Trigonal Hf2Ti2O from first principles

Hf2Ti2O was modelled from Hf2Zr2N (P-3m1) by replacing N by O, then replacing Zr by Ti.

How was it computed?
Structure relaxed by r2SCAN in our DFT code. Relaxed separately: the hybrid HSE06 (our DFT code) and PBEsol (our DFT code).

Computing times, on virtual CPUs of a shared AMD EPYC server
Method | k-points | One run
r2SCAN (our DFT code) | 13×13×4 | 41 s on 1 CPU
PBEsol (our DFT code) | 13×13×4 | 25 s on 1 CPU
r2SCAN-L (VASP) | 13×13×4 | not given
TPSS (VASP) | 13×13×4 | not given
HISS (our DFT code) | 11×11×3 | 31 s on 4 CPUs
HSE06 (our DFT code) | 11×11×3 | 26 s on 4 CPUs
RPA@r2SCAN (VASP) | n/a | not given
PBEsol+DMFT (w2dynamics) | 16×16×4 | not given
One run is the wall time to compute the 5-atom cell from scratch, at fixed geometry with those k-points, plus any analysis of its bands, orbitals and charges, which differs between methods. The RPA's time for a cell covers about twenty starts of its program, on the primitive cell and several k-meshes, which count as one run. DMFT's k-points and times are for primitive cells, which can have fewer atoms, and one run covers its bands and all the iterations of its loop.

HSE06 tends to make a metal's bands too wide and its moments too large, so a GGA is often nearer to measurement. The density of states is a broadened average over interpolated bands, and can be 20% or more from the value at the Fermi level itself.

What does the calculation predict?
Property | Method and value
Formation energy (eV/atom) | r2SCAN gives −1.028, HSE06 gives −0.963, PBEsol gives −0.970
Volume per atom (Å³) | r2SCAN gives 16.43, HSE06 gives 16.44, PBEsol gives 16.07
Bulk modulus (GPa) | HSE06 gives 146, PBEsol gives 141
Density of states at E_F (states/eV per atom) | r2SCAN gives 0.76, HSE06 gives 0.57, PBEsol gives 0.84
Shear modulus (GPa) | PBEsol gives 58
Debye temperature from elasticity (K) | PBEsol gives 324

It has no band gap in r2SCAN, and the states at the Fermi level are mainly Ti d and Hf d. It has none in HISS or HSE06 either. The machine-learned potential SevenNet-0 has no result, as it relaxes the parent to another structure. Dynamical mean-field theory (PBEsol+DMFT in w2dynamics; U = 4.6 eV and J = 0.57 eV on Ti d; a static U of 8 eV on O p) describes the paramagnet at 600 K. Such results depend on U and J, and some true Mott insulators stay metals. The paramagnet is a Fermi liquid. It has a mass enhancement of 1.2 and no large unscreened d moment.

What is known of its stability?
At 0 K, r2SCAN finds no imaginary vibration at the zone centre. The RPA's numerical error is about 5 meV per atom in a crystal with a clear gap and 15 in one without, or at times three times that, so it doesn't resolve smaller differences. In RPA@r2SCAN (VASP), at the r2SCAN geometry, this crystal's formation energy from the elements is −1.022 eV/atom.

Where are the atoms?
The crystal is trigonal (P-3m1). Its primitive cell in JSON:
{"lattice_angstrom": [[3.107, 0.0, 0.0], [-1.5535, 2.6908, 0.0], [0.0, 0.0, 9.8286]], "species": ["O", "Ti", "Ti", "Hf", "Hf"], "fractional": [[0.0, 0.0, 0.0], [0.3333, 0.6667, 0.6172], [0.6667, 0.3333, 0.3828], [0.3333, 0.6667, 0.1484], [0.6667, 0.3333, 0.8516]]}